Relaxed structures: V2Pt3SSe9

In V2Pt3SSe9, every V atom was replaced by Ti, Nb or Ta. Each began in the structure of V2Pt3SSe9, and the atoms and the lattice relaxed within its symmetry.

Nb2Pt3SSe9 (P3m1), held on the lattice of V2Pt3SSe9, relaxed in PBE+D3(BJ) (GPAW):
{"group": "P3m1", "cell": {"a": 3.649, "c": 25.766}, "sites": [["Nb", "1a", 0, 0, 0.2059], ["Nb", "1a", 0, 0, 0.9954], ["Pt", "1a", 0, 0, 0.4117], ["Pt", "1a", 0, 0, 0.6005], ["Pt", "1a", 0, 0, 0.7892], ["S", "1b", "1/3", "2/3", 0.0485], ["Se", "1b", "1/3", "2/3", 0.267], ["Se", "1b", "1/3", "2/3", 0.4633], ["Se", "1b", "1/3", "2/3", 0.6524], ["Se", "1b", "1/3", "2/3", 0.8413], ["Se", "1c", "2/3", "1/3", 0.1452], ["Se", "1c", "2/3", "1/3", 0.3596], ["Se", "1c", "2/3", "1/3", 0.5486], ["Se", "1c", "2/3", "1/3", 0.7376], ["Se", "1c", "2/3", "1/3", 0.9336]]}
